Relaxed structures: Ta2CN

In Ta2CN, one C atom in 8 was replaced by Si, P or S. All runs used one cell of 32 atoms, in which the atoms and the lattice relaxed.

Ta2CN (P-6m2), relaxed in r2SCAN+D3(BJ)-ATM:
{"group": "P-6m2", "cell": {"a": 2.985, "c": 11.457}, "sites": [["C", "2h", "1/3", "2/3", 0.1279], ["N", "2h", "1/3", "2/3", 0.3785], ["Ta", "1e", "2/3", "1/3", 0], ["Ta", "1f", "2/3", "1/3", 0.5], ["Ta", "2i", "2/3", "1/3", 0.2483]]}

Ta2CN (P-6m2), relaxed in HSE06:
{"group": "P-6m2", "cell": {"a": 2.983, "c": 11.439}, "sites": [["C", "2h", "1/3", "2/3", 0.1277], ["N", "2h", "1/3", "2/3", 0.3781], ["Ta", "1e", "2/3", "1/3", 0], ["Ta", "1f", "2/3", "1/3", 0.5], ["Ta", "2i", "2/3", "1/3", 0.2483]]}

Ta2CN (P-6m2), relaxed in HSEsol:
{"group": "P-6m2", "cell": {"a": 2.967, "c": 11.377}, "sites": [["C", "2h", "1/3", "2/3", 0.1277], ["N", "2h", "1/3", "2/3", 0.3782], ["Ta", "1e", "2/3", "1/3", 0], ["Ta", "1f", "2/3", "1/3", 0.5], ["Ta", "2i", "2/3", "1/3", 0.2486]]}

Si substituting for C in Ta2CN (P-6m2), 1 in 8, relaxed in r2SCAN:
{"group": "P3m1", "cell": {"a": 6.038, "c": 11.623}, "sites": [["C", "1a", 0, 0, 0.131], ["C", "3d", 0.5006, 0.0011, 0.1324], ["C", "3d", 0.5009, 0.0018, 0.8714], ["N", "1a", 0, 0, 0.3784], ["N", "1a", 0, 0, 0.6159], ["N", "3d", 0.5007, 0.0014, 0.3784], ["N", "3d", 0.501, 0.002, 0.6177], ["Si", "1a", 0, 0, 0.875], ["Ta", "1c", "2/3", "1/3", 0.2491], ["Ta", "1c", "2/3", "1/3", 0.4989], ["Ta", "1c", "2/3", "1/3", 0.7525], ["Ta", "1c", "2/3", "1/3", 0.9974], ["Ta", "3d", 0.165, 0.3301, 0.2503], ["Ta", "3d", 0.1659, 0.3318, 0.498], ["Ta", "3d", 0.176, 0.352, 0.7444], ["Ta", "3d", 0.1764, 0.3527, 0.0081]]}

Si substituting for C in Ta2CN (P-6m2), 1 in 8, relaxed in PBEsol:
{"group": "P3m1", "cell": {"a": 6.002, "c": 11.584}, "sites": [["C", "1a", 0, 0, 0.1305], ["C", "3d", 0.5005, 0.0011, 0.8715], ["C", "3d", 0.5006, 0.0013, 0.1324], ["N", "1a", 0, 0, 0.3785], ["N", "1a", 0, 0, 0.6166], ["N", "3d", 0.5006, 0.0013, 0.3784], ["N", "3d", 0.501, 0.0021, 0.6174], ["Si", "1a", 0, 0, 0.8747], ["Ta", "1c", "2/3", "1/3", 0.25], ["Ta", "1c", "2/3", "1/3", 0.4987], ["Ta", "1c", "2/3", "1/3", 0.7519], ["Ta", "1c", "2/3", "1/3", 0.9977], ["Ta", "3d", 0.1653, 0.3307, 0.2509], ["Ta", "3d", 0.166, 0.332, 0.4979], ["Ta", "3d", 0.1758, 0.3516, 0.7435], ["Ta", "3d", 0.1758, 0.3517, 0.0085]]}

Si substituting for C in Ta2CN (P-6m2), 1 in 8, relaxed in HSE06:
{"group": "P3m1", "cell": {"a": 6.025, "c": 11.582}, "sites": [["C", "1a", 0, 0, 0.1304], ["C", "3d", 0.5005, 0.001, 0.1322], ["C", "3d", 0.5009, 0.0017, 0.8717], ["N", "1a", 0, 0, 0.3781], ["N", "1a", 0, 0, 0.6162], ["N", "3d", 0.5008, 0.0016, 0.3779], ["N", "3d", 0.5012, 0.0024, 0.6182], ["Si", "1a", 0, 0, 0.8754], ["Ta", "1c", "2/3", "1/3", 0.2491], ["Ta", "1c", "2/3", "1/3", 0.4988], ["Ta", "1c", "2/3", "1/3", 0.7523], ["Ta", "1c", "2/3", "1/3", 0.9974], ["Ta", "3d", 0.1645, 0.329, 0.2503], ["Ta", "3d", 0.1659, 0.3317, 0.498], ["Ta", "3d", 0.1762, 0.3524, 0.7446], ["Ta", "3d", 0.1774, 0.3547, 0.0079]]}

Si substituting for C in Ta2CN (P-6m2), 1 in 8, relaxed in HSEsol:
{"group": "P3m1", "cell": {"a": 5.989, "c": 11.525}, "sites": [["C", "1a", 0, 0, 0.1303], ["C", "3d", 0.5004, 0.0008, 0.1324], ["C", "3d", 0.5008, 0.0015, 0.8717], ["N", "1a", 0, 0, 0.3782], ["N", "1a", 0, 0, 0.6165], ["N", "3d", 0.5008, 0.0015, 0.3779], ["N", "3d", 0.5012, 0.0024, 0.618], ["Si", "1a", 0, 0, 0.8752], ["Ta", "1c", "2/3", "1/3", 0.2495], ["Ta", "1c", "2/3", "1/3", 0.4988], ["Ta", "1c", "2/3", "1/3", 0.7518], ["Ta", "1c", "2/3", "1/3", 0.9974], ["Ta", "3d", 0.1647, 0.3293, 0.2506], ["Ta", "3d", 0.1659, 0.3319, 0.498], ["Ta", "3d", 0.1759, 0.3518, 0.7441], ["Ta", "3d", 0.1768, 0.3536, 0.0081]]}

P substituting for C in Ta2CN (P-6m2), 1 in 8, relaxed in r2SCAN:
{"group": "P3m1", "cell": {"a": 6.026, "c": 11.606}, "sites": [["C", "1a", 0, 0, 0.1308], ["C", "3d", 0.5006, 0.0011, 0.1313], ["C", "3d", 0.5011, 0.0022, 0.8718], ["N", "1a", 0, 0, 0.3782], ["N", "1a", 0, 0, 0.617], ["N", "3d", 0.5006, 0.0013, 0.6188], ["N", "3d", 0.5007, 0.0014, 0.3783], ["P", "1a", 0, 0, 0.8739], ["Ta", "1c", "2/3", "1/3", 0.2488], ["Ta", "1c", "2/3", "1/3", 0.4989], ["Ta", "1c", "2/3", "1/3", 0.7524], ["Ta", "1c", "2/3", "1/3", 0.9989], ["Ta", "3d", 0.166, 0.3319, 0.2502], ["Ta", "3d", 0.166, 0.332, 0.4981], ["Ta", "3d", 0.1749, 0.3497, 0.0071], ["Ta", "3d", 0.175, 0.35, 0.745]]}

P substituting for C in Ta2CN (P-6m2), 1 in 8, relaxed in PBEsol:
{"group": "P3m1", "cell": {"a": 5.992, "c": 11.56}, "sites": [["C", "1a", 0, 0, 0.1304], ["C", "3d", 0.5007, 0.0013, 0.1312], ["C", "3d", 0.5008, 0.0016, 0.8719], ["N", "1a", 0, 0, 0.3783], ["N", "1a", 0, 0, 0.6176], ["N", "3d", 0.5007, 0.0013, 0.3783], ["N", "3d", 0.5007, 0.0015, 0.6186], ["P", "1a", 0, 0, 0.874], ["Ta", "1c", "2/3", "1/3", 0.2495], ["Ta", "1c", "2/3", "1/3", 0.4988], ["Ta", "1c", "2/3", "1/3", 0.7516], ["Ta", "1c", "2/3", "1/3", 0.9991], ["Ta", "3d", 0.1661, 0.3321, 0.2507], ["Ta", "3d", 0.1661, 0.3322, 0.4981], ["Ta", "3d", 0.1745, 0.3491, 0.0071], ["Ta", "3d", 0.1747, 0.3494, 0.7444]]}

P substituting for C in Ta2CN (P-6m2), 1 in 8, relaxed in HSE06:
{"group": "P3m1", "cell": {"a": 6.01, "c": 11.573}, "sites": [["C", "1a", 0, 0, 0.1304], ["C", "3d", 0.5003, 0.0007, 0.1312], ["C", "3d", 0.5013, 0.0026, 0.8722], ["N", "1a", 0, 0, 0.3779], ["N", "1a", 0, 0, 0.6173], ["N", "3d", 0.5007, 0.0014, 0.3778], ["N", "3d", 0.5007, 0.0015, 0.619], ["P", "1a", 0, 0, 0.874], ["Ta", "1c", "2/3", "1/3", 0.2486], ["Ta", "1c", "2/3", "1/3", 0.4988], ["Ta", "1c", "2/3", "1/3", 0.7523], ["Ta", "1c", "2/3", "1/3", 0.9986], ["Ta", "3d", 0.1659, 0.3318, 0.2502], ["Ta", "3d", 0.166, 0.3319, 0.4981], ["Ta", "3d", 0.1751, 0.3501, 0.0073], ["Ta", "3d", 0.1751, 0.3502, 0.7448]]}

P substituting for C in Ta2CN (P-6m2), 1 in 8, relaxed in HSEsol:
{"group": "P3m1", "cell": {"a": 5.975, "c": 11.513}, "sites": [["C", "1a", 0, 0, 0.1303], ["C", "3d", 0.5004, 0.0007, 0.1312], ["C", "3d", 0.5012, 0.0024, 0.8722], ["N", "1a", 0, 0, 0.378], ["N", "1a", 0, 0, 0.6175], ["N", "3d", 0.5007, 0.0014, 0.3778], ["N", "3d", 0.5008, 0.0017, 0.6189], ["P", "1a", 0, 0, 0.8739], ["Ta", "1c", "2/3", "1/3", 0.249], ["Ta", "1c", "2/3", "1/3", 0.4987], ["Ta", "1c", "2/3", "1/3", 0.7518], ["Ta", "1c", "2/3", "1/3", 0.9987], ["Ta", "3d", 0.1659, 0.3319, 0.2505], ["Ta", "3d", 0.166, 0.332, 0.4981], ["Ta", "3d", 0.1749, 0.3499, 0.7445], ["Ta", "3d", 0.1749, 0.3499, 0.0073]]}

S substituting for C in Ta2CN (P-6m2), 1 in 8, relaxed in r2SCAN:
{"group": "P3m1", "cell": {"a": 6.012, "c": 11.613}, "sites": [["C", "1a", 0, 0, 0.1298], ["C", "3d", 0.5004, 0.0008, 0.1307], ["C", "3d", 0.501, 0.0021, 0.8721], ["N", "1a", 0, 0, 0.378], ["N", "1a", 0, 0, 0.6181], ["N", "3d", 0.5001, 0.0002, 0.6194], ["N", "3d", 0.5008, 0.0015, 0.378], ["S", "1a", 0, 0, 0.8736], ["Ta", "1c", "2/3", "1/3", 0.2491], ["Ta", "1c", "2/3", "1/3", 0.4987], ["Ta", "1c", "2/3", "1/3", 0.752], ["Ta", "1c", "2/3", "1/3", 0.9994], ["Ta", "3d", 0.166, 0.3321, 0.4981], ["Ta", "3d", 0.1663, 0.3326, 0.2501], ["Ta", "3d", 0.1747, 0.3494, 0.0074], ["Ta", "3d", 0.175, 0.35, 0.7446]]}

S substituting for C in Ta2CN (P-6m2), 1 in 8, relaxed in PBEsol:
{"group": "P3m1", "cell": {"a": 5.978, "c": 11.562}, "sites": [["C", "1a", 0, 0, 0.1294], ["C", "3d", 0.5005, 0.001, 0.1306], ["C", "3d", 0.5007, 0.0014, 0.8721], ["N", "1a", 0, 0, 0.3781], ["N", "1a", 0, 0, 0.6185], ["N", "3d", 0.5003, 0.0005, 0.6193], ["N", "3d", 0.5007, 0.0014, 0.3781], ["S", "1a", 0, 0, 0.8737], ["Ta", "1c", "2/3", "1/3", 0.2497], ["Ta", "1c", "2/3", "1/3", 0.4988], ["Ta", "1c", "2/3", "1/3", 0.7514], ["Ta", "1c", "2/3", "1/3", 0.9996], ["Ta", "3d", 0.1661, 0.3322, 0.4981], ["Ta", "3d", 0.1664, 0.3327, 0.2506], ["Ta", "3d", 0.1742, 0.3484, 0.0072], ["Ta", "3d", 0.1745, 0.3491, 0.7443]]}

S substituting for C in Ta2CN (P-6m2), 1 in 8, relaxed in r2SCAN+D3(BJ)-ATM:
{"group": "P3m1", "cell": {"a": 5.999, "c": 11.594}, "sites": [["C", "1a", 0, 0, 0.1297], ["C", "3d", 0.5004, 0.0008, 0.1307], ["C", "3d", 0.501, 0.002, 0.8721], ["N", "1a", 0, 0, 0.378], ["N", "1a", 0, 0, 0.6182], ["N", "3d", 0.5002, 0.0003, 0.6194], ["N", "3d", 0.5008, 0.0015, 0.378], ["S", "1a", 0, 0, 0.8736], ["Ta", "1c", "2/3", "1/3", 0.2491], ["Ta", "1c", "2/3", "1/3", 0.4987], ["Ta", "1c", "2/3", "1/3", 0.752], ["Ta", "1c", "2/3", "1/3", 0.9994], ["Ta", "3d", 0.1661, 0.3321, 0.4981], ["Ta", "3d", 0.1663, 0.3326, 0.2502], ["Ta", "3d", 0.1746, 0.3492, 0.0074], ["Ta", "3d", 0.1749, 0.3498, 0.7446]]}

S substituting for C in Ta2CN (P-6m2), 1 in 8, relaxed in HSE06:
{"group": "P3m1", "cell": {"a": 5.995, "c": 11.579}, "sites": [["C", "1a", 0, 0, 0.1296], ["C", "3d", 0.5002, 0.0003, 0.1306], ["C", "3d", 0.5013, 0.0026, 0.8727], ["N", "1a", 0, 0, 0.3775], ["N", "1a", 0, 0, 0.6184], ["N", "3d", 0.5002, 0.0004, 0.6196], ["N", "3d", 0.5008, 0.0015, 0.3776], ["S", "1a", 0, 0, 0.8736], ["Ta", "1c", "2/3", "1/3", 0.249], ["Ta", "1c", "2/3", "1/3", 0.4986], ["Ta", "1c", "2/3", "1/3", 0.7519], ["Ta", "1c", "2/3", "1/3", 0.9993], ["Ta", "3d", 0.1661, 0.3321, 0.498], ["Ta", "3d", 0.1663, 0.3326, 0.2501], ["Ta", "3d", 0.175, 0.3499, 0.7445], ["Ta", "3d", 0.175, 0.35, 0.0076]]}

S substituting for C in Ta2CN (P-6m2), 1 in 8, relaxed in HSEsol:
{"group": "P3m1", "cell": {"a": 5.961, "c": 11.518}, "sites": [["C", "1a", 0, 0, 0.1295], ["C", "3d", 0.5002, 0.0005, 0.1307], ["C", "3d", 0.5012, 0.0025, 0.8727], ["N", "1a", 0, 0, 0.3776], ["N", "1a", 0, 0, 0.6185], ["N", "3d", 0.5003, 0.0006, 0.6195], ["N", "3d", 0.5007, 0.0015, 0.3776], ["S", "1a", 0, 0, 0.8736], ["Ta", "1c", "2/3", "1/3", 0.2493], ["Ta", "1c", "2/3", "1/3", 0.4986], ["Ta", "1c", "2/3", "1/3", 0.7515], ["Ta", "1c", "2/3", "1/3", 0.9994], ["Ta", "3d", 0.1661, 0.3322, 0.498], ["Ta", "3d", 0.1663, 0.3326, 0.2504], ["Ta", "3d", 0.1748, 0.3495, 0.7443], ["Ta", "3d", 0.1748, 0.3496, 0.0075]]}
